Sr2CoAg (Pnma)

The starting structure is that of SrAg (Pnma), with the Ag on one of its sites replaced by Co.

VASP relaxed the atoms and the lattice in PBE, with PBE PAW potentials (Co, Sr_sv, Ag), a 520 eV cutoff, Gaussian smearing of 0.1 eV and 2×6×4 k-points along the computed cell's own vectors. The spins are collinear and spin–orbit coupling is left out, so no moment has an orbital part. An atom's moment is the part within a sphere round it, so the atoms' moments needn't add up to the cell's. In a test, such moments on V to Ni lay typically 0.2 to 0.4 μB from measured ordered moments. In a test, a search of spin orders like the one below ended with antiparallel spins for three in four known antiferromagnets, and with parallel ones for seven in eight ferromagnets.

Computing times, on virtual CPUs of a shared server
Method | k-points | Work | Runs | Total CPU time
PBE (VASP) | 2×6×4 | 1 cell of 16 atoms, relaxed | 9 | 9.2 h
A total includes any relaxation, mostly from another method's geometry, and further runs for band edges, spin states, other properties or references, whose cells and meshes can differ.

The PBE formation energy is against the pure elements, each relaxed by the same method, and has no fitted corrections. In a test on known compounds, such values lay typically 0.05 eV per atom from measured enthalpies, and over 0.18 in one case of ten.

Net spin moment of the 16-atom cell: PBE gives 0.00 μB
Formation energy: PBE gives 0.120 eV/atom
Volume: PBE gives 29.38 Å³ per atom

In PBE the state given has antiparallel spins that cancel, and no gap or one of under 0.1 eV. Its spins started with sizes of 2.5 μB on Co. The crystal was first relaxed from a start with parallel spins, and two other patterns of signs were then tried at that geometry. The lower lay 12 meV per atom of Co below the first state, so it was relaxed in its turn and is the one given. The first had parallel spins, with a net moment of 3.78 μB for this cell. An order that wasn't tried may lie lower. The relaxation kept the symmetry of the atoms and their starting spins. Any distortions of under 0.02 Å were then averaged out.

As the formation energy is positive, the crystal is unstable against its elements in this method.

The crystal is orthorhombic (Pnma). Its 16-atom cell in fractional coordinates:
a, b, c = 16.83, 4.498, 6.21 Å; α, β, γ = 90°, 90°, 90°
Co 0.6126 0.25 0.2255
Co 0.3874 0.75 0.7745
Co 0.8874 0.75 0.7255
Co 0.1126 0.25 0.2745
Sr 0.5331 0.25 0.7478
Sr 0.4669 0.75 0.2522
Sr 0.9669 0.75 0.2478
Sr 0.0331 0.25 0.7522
Sr 0.7875 0.25 0.0073
Sr 0.2125 0.75 0.9927
Sr 0.7125 0.75 0.5073
Sr 0.2875 0.25 0.4927
Ag 0.8598 0.25 0.5243
Ag 0.1402 0.75 0.4757
Ag 0.6402 0.75 0.0243
Ag 0.3598 0.25 0.9757

Spin moments in μB, in the same order of atoms:
PBE: 1.38 −1.38 −1.38 1.38 0.00 0.00 0.00 0.00 0.02 −0.02 −0.02 0.02 0.00 0.00 0.00 0.00